Relaxed structures: V2Ru3Zn

In V2Ru3Zn, one Ru atom in 12 (next to 6 Ru and 8 V) was replaced by Cu or Au. All runs used one cell of 24 atoms, in which the atoms and the lattice relaxed.

V2Ru3Zn (P4/mmm), relaxed in PBEsol:
{"group": "P4/mmm", "cell": {"a": 2.974, "c": 8.922}, "sites": [["Ru", "1c", 0.5, 0.5, 0], ["Ru", "2h", 0.5, 0.5, 0.3228], ["V", "2g", 0, 0, 0.1736], ["Zn", "1b", 0, 0, 0.5]]}

V2Ru3Zn (P4/mmm), relaxed in HSE06:
{"group": "P4/mmm", "cell": {"a": 2.985, "c": 8.947}, "sites": [["Ru", "1c", 0.5, 0.5, 0], ["Ru", "2h", 0.5, 0.5, 0.3173], ["V", "2g", 0, 0, 0.1742], ["Zn", "1b", 0, 0, 0.5]]}

Cu substituting for Ru (next to 6 Ru and 8 V) in V2Ru3Zn (P4/mmm), 1 in 12, relaxed in r2SCAN:
{"group": "I4/mmm", "cell": {"a": 5.987, "c": 17.83}, "sites": [["Cu", "2a", 0, 0, 0], ["Ru", "2b", 0, 0, 0.5], ["Ru", "4c", 0, 0.5, 0], ["Ru", "4e", 0, 0, 0.1591], ["Ru", "4e", 0, 0, 0.3391], ["Ru", "8g", 0, 0.5, 0.1613], ["V", "16m", 0.2496, 0.2496, 0.0867], ["Zn", "8f", 0.25, 0.25, 0.25]]}

Cu substituting for Ru (next to 6 Ru and 8 V) in V2Ru3Zn (P4/mmm), 1 in 12, relaxed in PBEsol:
{"group": "I4/mmm", "cell": {"a": 5.954, "c": 17.745}, "sites": [["Cu", "2b", 0, 0, 0.5], ["Ru", "2a", 0, 0, 0], ["Ru", "4c", 0, 0.5, 0], ["Ru", "4e", 0, 0, 0.1612], ["Ru", "4e", 0, 0, 0.3406], ["Ru", "8g", 0, 0.5, 0.1615], ["V", "16m", 0.2499, 0.2499, 0.4137], ["Zn", "8f", 0.25, 0.25, 0.25]]}

Cu substituting for Ru (next to 6 Ru and 8 V) in V2Ru3Zn (P4/mmm), 1 in 12, relaxed in HSE06:
{"group": "I4/mmm", "cell": {"a": 5.968, "c": 17.842}, "sites": [["Cu", "2b", 0, 0, 0.5], ["Ru", "2a", 0, 0, 0], ["Ru", "4c", 0, 0.5, 0], ["Ru", "4e", 0, 0, 0.1587], ["Ru", "4e", 0, 0, 0.3427], ["Ru", "8g", 0, 0.5, 0.1594], ["V", "16m", 0.2494, 0.2494, 0.4134], ["Zn", "8f", 0.25, 0.25, 0.25]]}

Au substituting for Ru (next to 6 Ru and 8 V) in V2Ru3Zn (P4/mmm), 1 in 12, relaxed in r2SCAN:
{"group": "I4/mmm", "cell": {"a": 6.028, "c": 17.882}, "sites": [["Au", "2a", 0, 0, 0], ["Ru", "2b", 0, 0, 0.5], ["Ru", "4c", 0, 0.5, 0], ["Ru", "4e", 0, 0, 0.1613], ["Ru", "4e", 0, 0, 0.3374], ["Ru", "8g", 0, 0.5, 0.1621], ["V", "16m", 0.2467, 0.2467, 0.411], ["Zn", "8f", 0.25, 0.25, 0.25]]}

Au substituting for Ru (next to 6 Ru and 8 V) in V2Ru3Zn (P4/mmm), 1 in 12, relaxed in PBEsol:
{"group": "I4/mmm", "cell": {"a": 5.996, "c": 17.784}, "sites": [["Au", "2b", 0, 0, 0.5], ["Ru", "2a", 0, 0, 0], ["Ru", "4c", 0, 0.5, 0], ["Ru", "4e", 0, 0, 0.1631], ["Ru", "4e", 0, 0, 0.3386], ["Ru", "8g", 0, 0.5, 0.1623], ["V", "16m", 0.2461, 0.2461, 0.0887], ["Zn", "8f", 0.25, 0.25, 0.25]]}

Au substituting for Ru (next to 6 Ru and 8 V) in V2Ru3Zn (P4/mmm), 1 in 12, relaxed in HSE06:
{"group": "I4/mmm", "cell": {"a": 6.006, "c": 17.898}, "sites": [["Au", "2b", 0, 0, 0.5], ["Ru", "2a", 0, 0, 0], ["Ru", "4c", 0, 0.5, 0], ["Ru", "4e", 0, 0, 0.1604], ["Ru", "4e", 0, 0, 0.3404], ["Ru", "8g", 0, 0.5, 0.1603], ["V", "16m", 0.2476, 0.2476, 0.0888], ["Zn", "8f", 0.25, 0.25, 0.25]]}
